Relaxed structures: MgV2O4

In MgV2O4, one Mg atom in 4 was replaced by Nb or Ta. All runs used one cell of 28 atoms, in which the atoms and the lattice relaxed.

Nb substituting for Mg in MgV2O4 (I41/amd), 1 in 4, spin-polarized, not the ground state, relaxed in r2SCAN:
28
Lattice="4.1853 0 4.1853 4.1862 0 -4.1862 0 8.6693 0" pbc="T T T"
O 5.316 1.172 -1.138
V 3.083 5.383 -1.106
O 3.1 7.455 -1.089
V 5.194 3.183 -1.016
O 3.189 3.356 -1
O 5.19 5.343 -1.012
Mg 4.184 0.043 -0.005
O 7.373 0.972 0.991
V 1.007 1.146 1.004
V 3.173 3.183 1.005
O 5.179 3.356 0.99
O 3.177 5.343 1.001
O 1 7.654 0.997
O 3.051 1.172 1.127
O 1.129 3.157 1.127
V 5.285 5.383 1.096
O 7.282 5.538 1.081
O 5.267 7.455 1.078
V 7.263 7.612 1.1
Mg 6.276 2.164 2.087
Nb 2.091 6.502 2.088
O 3.052 3.157 3.049
O 5.27 5.538 3.093
V 5.289 7.612 3.074
O 5.179 0.972 3.184
V 3.174 1.146 3.171
O 3.181 7.654 3.178
Mg 4.183 4.288 4.18

Nb substituting for Mg in MgV2O4 (I41/amd), 1 in 4, spin-polarized, not the ground state, relaxed in PBEsol:
28
Lattice="4.1562 0 4.1562 4.1558 0 -4.1558 0 8.5534 0" pbc="T T T"
O 5.281 1.161 -1.131
V 3.081 5.345 -1.077
O 3.068 7.377 -1.091
V 5.161 3.153 -1.012
O 3.166 3.326 -0.993
O 5.141 5.229 -0.992
Mg 4.154 0.043 -0.005
O 7.322 0.944 0.984
V 1.005 1.116 1.002
V 3.146 3.153 1.003
O 5.142 3.326 0.984
O 3.167 5.229 0.983
O 0.985 7.593 0.983
O 3.027 1.161 1.122
O 1.124 3.108 1.122
V 5.227 5.345 1.068
O 7.224 5.447 1.082
O 5.24 7.377 1.082
V 7.237 7.478 1.068
Mg 6.232 2.135 2.073
Nb 2.076 6.411 2.073
O 3.028 3.108 3.025
V 3.147 1.116 3.144
O 5.24 5.447 3.065
V 5.227 7.478 3.079
O 5.143 0.944 3.163
O 3.167 7.593 3.164
Mg 4.154 4.226 4.151

Nb substituting for Mg in MgV2O4 (I41/amd), 1 in 4, spin-polarized, not the ground state, relaxed in r2SCAN+D3(BJ):
28
Lattice="4.1681 0 4.1681 4.168 0 -4.168 0 8.6449 0" pbc="T T T"
O 5.292 1.166 -1.131
V 3.068 5.368 -1.103
O 3.09 7.433 -1.081
V 5.171 3.173 -1.01
O 3.172 3.345 -0.999
O 5.164 5.32 -1.003
Mg 4.166 0.041 -0.005
O 7.339 0.97 0.99
V 1.002 1.142 1
V 3.161 3.173 1
O 5.16 3.345 0.99
O 3.168 5.32 0.993
O 0.995 7.641 0.992
O 3.04 1.166 1.121
O 1.123 3.148 1.121
V 5.264 5.368 1.094
O 7.257 5.526 1.073
O 5.242 7.433 1.071
V 7.234 7.592 1.095
Mg 6.25 2.158 2.079
Nb 2.082 6.482 2.079
O 3.04 3.148 3.038
O 5.243 5.526 3.086
V 5.266 7.592 3.063
O 5.161 0.97 3.168
V 3.162 1.142 3.159
O 3.169 7.641 3.166
Mg 4.166 4.276 4.163

Ta substituting for Mg in MgV2O4 (I41/amd), 1 in 4, spin-polarized, not the ground state, relaxed in r2SCAN:
{"group": "C2", "cell": {"a": 8.286, "b": 8.557, "c": 8.631, "beta": 90.29}, "sites": [["Mg", "2b", 0, 0.0031, 0.5], ["Mg", "4c", 0.2437, 0.248, 0.7442], ["O", "4c", 0.1125, 0.3864, 0.6144], ["O", "4c", 0.1181, 0.1158, 0.8878], ["O", "4c", 0.119, 0.6284, 0.8692], ["O", "4c", 0.1226, 0.6093, 0.383], ["O", "4c", 0.1267, 0.8678, 0.6417], ["O", "4c", 0.1292, 0.8847, 0.1135], ["O", "4c", 0.1305, 0.3706, 0.1267], ["O", "4c", 0.1329, 0.1378, 0.3647], ["Ta", "2a", 0, 0.4972, 0], ["V", "4c", 0.1098, 0.8793, 0.8754], ["V", "4c", 0.1228, 0.6295, 0.613], ["V", "4c", 0.1245, 0.1205, 0.1272], ["V", "4c", 0.1309, 0.3702, 0.38]]}

Ta substituting for Mg in MgV2O4 (I41/amd), 1 in 4, spin-polarized, not the ground state, relaxed in r2SCAN+D3(BJ):
{"group": "C2", "cell": {"a": 8.238, "b": 8.539, "c": 8.601, "beta": 90.28}, "sites": [["Mg", "2b", 0, 0.0031, 0.5], ["Mg", "4c", 0.2436, 0.248, 0.7441], ["O", "4c", 0.1131, 0.387, 0.6145], ["O", "4c", 0.1186, 0.6288, 0.8686], ["O", "4c", 0.1189, 0.1156, 0.8879], ["O", "4c", 0.123, 0.6094, 0.3829], ["O", "4c", 0.1255, 0.8676, 0.6418], ["O", "4c", 0.1303, 0.8847, 0.1133], ["O", "4c", 0.1307, 0.3701, 0.1274], ["O", "4c", 0.1323, 0.1377, 0.3648], ["Ta", "2a", 0, 0.4969, 0], ["V", "4c", 0.1095, 0.879, 0.8754], ["V", "4c", 0.1229, 0.6295, 0.6134], ["V", "4c", 0.1247, 0.1207, 0.1273], ["V", "4c", 0.1313, 0.3704, 0.3801]]}
